Computed properties of Mg2Hg3SSe4 (R3m)

Mg2Hg3SSe4 was derived from Mg2Cd3SSe4 (R3m; itself made from CdSe by substitution) by replacing Cd by Hg.

Method
Structure relaxed by r2SCAN in the program VASP. Also run on that structure: the hybrid HSE06 (VASP). Relaxed separately: PBEsol (VASP) and the machine-learned potential MACE-MPA-0.

Computing times, on virtual CPUs of a shared Intel Xeon server
Method | k-points | One run
r2SCAN (VASP) | 7×7×2 | 3.6 min on 4 CPUs
PBEsol (VASP) | 7×7×2 | 2.8 min on 1 CPU
HSE12s (VASP) | 4×4×1 | 2.9 min on 6 CPUs
HSE06 (VASP) | 4×4×1 | 2.9 min on 6 CPUs
MACE-MPA-0 | n/a | under 1 s on 1 CPU
One run is the wall time to compute the 10-atom cell from scratch, at fixed geometry with those k-points, plus any analysis of its bands, orbitals and charges, which differs between methods.

Spin-orbit coupling is left out of the properties listed below, though the crystal holds Hg. The formation energy's elemental references include the S8 molecule.

Structure
The crystal is trigonal (R3m). Its primitive cell in POSCAR format:
Mg2Hg3SSe4
1.0
2.1366 3.7007 0
-2.1366 3.7007 0
0 -2.4671 17.3795
Mg S Se Hg
2 1 4 3
Direct
0.0007 0.0007 0.0021
0.7966 0.7966 0.3897
0.452 0.452 0.3559
0.653 0.653 0.959
0.2493 0.2493 0.7478
0.8461 0.8461 0.5382
0.0502 0.0502 0.1505
0.6015 0.6015 0.8045
0.1981 0.1981 0.5944
0.4026 0.4026 0.2079

Properties
Band gap (eV): r2SCAN gives 0.28, HSE06 gives 0.77, PBEsol gives 0.00
Formation energy (eV/atom): r2SCAN gives −0.733, PBEsol gives −0.614, MACE-MPA-0 gives −0.625
Volume per atom (Å³): r2SCAN gives 27.48, PBEsol gives 27.09, MACE-MPA-0 gives 28.66
Bulk modulus (GPa): MACE-MPA-0 gives 42

The r2SCAN gap is so narrow that the bands may be crossed or inverted. mBJ in the program VASP has no result, as it failed a test of convergence.

Stability
At 0 K, MACE-MPA-0 finds no imaginary vibration in a supercell of 40 atoms.